ZnIn2Te2Se2 (Fmm2)

ZnIn2Te2Se2 was modelled from ZnIn2Se4 (I-4) by rearranging the Zn and In atoms into a pattern of space group Aem2, then relaxing it anew from a structure of space group I-42m, then replacing 50% of the Se by Te in an ordered pattern.

VASP relaxed the cell in r2SCAN, with PBE PAW potentials (Zn, Se, In_d, Te), a 450 eV cutoff, Gaussian smearing of 0.02 eV. That geometry also served for the hybrid HSE06@PBE (GPAW). A copy was also relaxed with PBEsol (VASP).

Computing times, on virtual CPUs of a shared server
Method | k-points | One run
r2SCAN (VASP) | 6×6×6 | not given
r2SCAN (GPAW) | 6×6×6 | 4.3 min on 8 CPUs
PBEsol (VASP) | 6×6×6 | not given
rSCAN (GPAW) | 6×6×6 | 4.4 min on 8 CPUs
HSE06@PBE (GPAW) | 3×3×3 | 2.3 min on 2 CPUs
One run is the wall time to compute the 7-atom cell from scratch, at fixed geometry with those k-points, plus any analysis of its bands, orbitals and charges, which differs between methods.

Spin-orbit coupling is left out of the properties listed below, though the crystal holds Te. A review of the runs doubts the band gap from HSE06@PBE (GPAW), as the step to a band edge, which was taken from another method's bands, may not hold here.

The crystal is orthorhombic (Fmm2). Its primitive cell in JSON:
{"lattice_angstrom": [[-2.9728, 2.9728, 5.9113], [2.9728, -2.9728, 5.9113], [3.0929, 3.0929, -5.9113]], "species": ["Zn", "Te", "Te", "Se", "Se", "In", "In"], "fractional": [[0.5086, 0.5086, 0.0], [0.1236, 0.6594, 0.0], [0.6594, 0.1236, 0.0], [0.3614, 0.3614, 0.5027], [0.8587, 0.8587, 0.4973], [0.7442, 0.2442, 0.5], [0.2442, 0.7442, 0.5]]}

Property | r2SCAN | HSE06@PBE | PBEsol
Band gap (eV) | 0.83 | 1.10 | 0.36
Formation energy (eV/atom) | −0.615 | n/a | −0.427
Volume per atom (Å³) | 31.06 | n/a | 29.88
Harmonic-mean hole mass (m_e) | 0.26 | n/a | 0.14

In r2SCAN the gap is nearly direct; the valence edge is mainly Te p.

At 0 K, the machine-learned potential PET-OMat-S finds no imaginary vibration in a supercell of 56 atoms. Its r2SCAN energy of mixing from ZnIn2Se4 and ZnIn2Te4 in the I-42m structure is +13 meV/atom.